Relaxed structures: Sc2TiO

Biaxial strain was applied to Sc2TiO in the (0001) plane. Positive strain is tensile. Indices refer to the conventional cell of the ordered crystal (P63/mmc). The atoms and the rest of the lattice relaxed, so that the only stress is the imposed one.

Sc2TiO (P63/mmc), relaxed in BEEF-vdW (VASP):
{"group": "P6_3/mmc", "cell": {"a": 3.131, "c": 15.169}, "sites": [["O", "2a", 0, 0, 0], ["Sc", "4f", "1/3", "2/3", 0.59], ["Ti", "2c", "1/3", "2/3", 0.25]]}

Sc2TiO (P63/mmc), -1% biaxial strain in the (0001) plane, relaxed in r2SCAN (VASP):
{"group": "P6_3/mmc", "cell": {"a": 3.098, "c": 15.195}, "sites": [["O", "2a", 0, 0, 0], ["Sc", "4f", "1/3", "2/3", 0.5896], ["Ti", "2c", "1/3", "2/3", 0.25]]}

Sc2TiO (P63/mmc), -1% biaxial strain in the (0001) plane, relaxed in PBEsol (Quantum ESPRESSO):
{"group": "P6_3/mmc", "cell": {"a": 3.06, "c": 15.027}, "sites": [["O", "2a", 0, 0, 0], ["Sc", "4f", "1/3", "2/3", 0.5883], ["Ti", "2c", "1/3", "2/3", 0.25]]}

Sc2TiO (P63/mmc), -1% biaxial strain in the (0001) plane, relaxed in BEEF-vdW (VASP):
{"group": "P6_3/mmc", "cell": {"a": 3.1, "c": 15.233}, "sites": [["O", "2a", 0, 0, 0], ["Sc", "4f", "1/3", "2/3", 0.5902], ["Ti", "2c", "1/3", "2/3", 0.25]]}

Sc2TiO (P63/mmc), +1% biaxial strain in the (0001) plane, relaxed in r2SCAN (VASP):
{"group": "P6_3/mmc", "cell": {"a": 3.16, "c": 15.075}, "sites": [["O", "2a", 0, 0, 0], ["Sc", "4f", "1/3", "2/3", 0.5891], ["Ti", "2c", "1/3", "2/3", 0.25]]}

Sc2TiO (P63/mmc), +1% biaxial strain in the (0001) plane, relaxed in PBEsol (Quantum ESPRESSO):
{"group": "P6_3/mmc", "cell": {"a": 3.122, "c": 14.89}, "sites": [["O", "2a", 0, 0, 0], ["Sc", "4f", "1/3", "2/3", 0.5879], ["Ti", "2c", "1/3", "2/3", 0.25]]}

Sc2TiO (P63/mmc), +1% biaxial strain in the (0001) plane, relaxed in BEEF-vdW (VASP):
{"group": "P6_3/mmc", "cell": {"a": 3.163, "c": 15.106}, "sites": [["O", "2a", 0, 0, 0], ["Sc", "4f", "1/3", "2/3", 0.5898], ["Ti", "2c", "1/3", "2/3", 0.25]]}

Sc2TiO (P63/mmc), +2% biaxial strain in the (0001) plane, relaxed in r2SCAN (VASP):
{"group": "P6_3/mmc", "cell": {"a": 3.192, "c": 15.017}, "sites": [["O", "2a", 0, 0, 0], ["Sc", "4f", "1/3", "2/3", 0.5888], ["Ti", "2c", "1/3", "2/3", 0.25]]}

Sc2TiO (P63/mmc), +2% biaxial strain in the (0001) plane, relaxed in PBEsol (Quantum ESPRESSO):
{"group": "P6_3/mmc", "cell": {"a": 3.153, "c": 14.825}, "sites": [["O", "2a", 0, 0, 0], ["Sc", "4f", "1/3", "2/3", 0.5877], ["Ti", "2c", "1/3", "2/3", 0.25]]}

Sc2TiO (P63/mmc), +2% biaxial strain in the (0001) plane, relaxed in BEEF-vdW (VASP):
{"group": "P6_3/mmc", "cell": {"a": 3.194, "c": 15.046}, "sites": [["O", "2a", 0, 0, 0], ["Sc", "4f", "1/3", "2/3", 0.5896], ["Ti", "2c", "1/3", "2/3", 0.25]]}

Sc2TiO (P63/mmc), +2% biaxial strain in the (0001) plane, other dimensions held, relaxed in r2SCAN (VASP):
{"group": "P6_3/mmc", "cell": {"a": 3.192, "c": 15.133}, "sites": [["O", "2a", 0, 0, 0], ["Sc", "4f", "1/3", "2/3", 0.5886], ["Ti", "2c", "1/3", "2/3", 0.25]]}

Sc2TiO (P63/mmc), +2% biaxial strain in the (0001) plane, other dimensions held, relaxed in PBEsol (Quantum ESPRESSO):
{"group": "P6_3/mmc", "cell": {"a": 3.153, "c": 14.957}, "sites": [["O", "2a", 0, 0, 0], ["Sc", "4f", "1/3", "2/3", 0.5874], ["Ti", "2c", "1/3", "2/3", 0.25]]}

Sc2TiO (P63/mmc), +2% biaxial strain in the (0001) plane, other dimensions held, relaxed in BEEF-vdW (VASP):
{"group": "P6_3/mmc", "cell": {"a": 3.194, "c": 15.169}, "sites": [["O", "2a", 0, 0, 0], ["Sc", "4f", "1/3", "2/3", 0.5895], ["Ti", "2c", "1/3", "2/3", 0.25]]}
